Computed properties of Nb4Mo2SiGe3 (Amm2)

Nb4Mo2SiGe3 was derived from Nb2MoSi2 (P4/mbm) by replacing 75% of the Si by Ge in an ordered pattern.

r2SCAN: meta-GGA DFT (our DFT code), gave the structure
HSE06: hybrid DFT (our DFT code), relaxed for itself
PBEsol: plane-wave DFT (our DFT code), relaxed for itself

Computing times, on virtual CPUs of a shared AMD EPYC server
Method | k-points | One run
r2SCAN (our DFT code) | 5×5×9 | 96 s on 1 CPU
PBEsol (our DFT code) | 5×5×9 | 48 s on 1 CPU
SCAN (VASP) | 5×5×9 | not given
HSE06 (our DFT code) | 5×5×9 | 91 s on 6 CPUs
One run is the wall time to compute the 10-atom cell from scratch, at fixed geometry with those k-points, plus any analysis of its bands, orbitals and charges, which differs between methods.

HSE06 tends to make a metal's bands too wide and its moments too large, so a GGA is often nearer to measurement. The density of states is a broadened average over interpolated bands, and can be 20% or more from the value at the Fermi level itself.

The crystal is orthorhombic, Amm2 (No. 38), with a = 3.580 Å, b = 9.445 Å, c = 9.464 Å. Its sites are Ge 4e (1/2, 0.135, 0.001), 2b (1/2, 0, 0.633); Si 2b (1/2, 0, 0.367); Nb 4d (0, 0.164, 0.494), 2a (0, 0, 0.834), 2a (0, 0, 0.173); Mo 4e (1/2, 0.247, 0.252).

Property | Method and value
Formation energy (eV/atom) | r2SCAN gives −0.400, HSE06 gives −0.447, PBEsol gives −0.425
Volume per atom (Å³) | r2SCAN gives 16.00, HSE06 gives 15.79, PBEsol gives 15.71
Bulk modulus (GPa) | r2SCAN gives 201, PBEsol gives 205
Density of states within 0.4 eV of E_F (states/eV per atom) | r2SCAN gives 0.60, HSE06 gives 0.48, PBEsol gives 0.65
Shear modulus (GPa) | r2SCAN gives 110, PBEsol gives 110
Debye temperature from elasticity (K) | r2SCAN gives 476, PBEsol gives 475

It has no band gap in r2SCAN, and the states at the Fermi level are mainly Nb d and Mo d. It has none in HSE06 either. VdW-DF2 in the program VASP disagrees on the formation energy, giving −0.111 eV/atom.

At 0 K, PBEsol finds no imaginary vibration at the zone centre.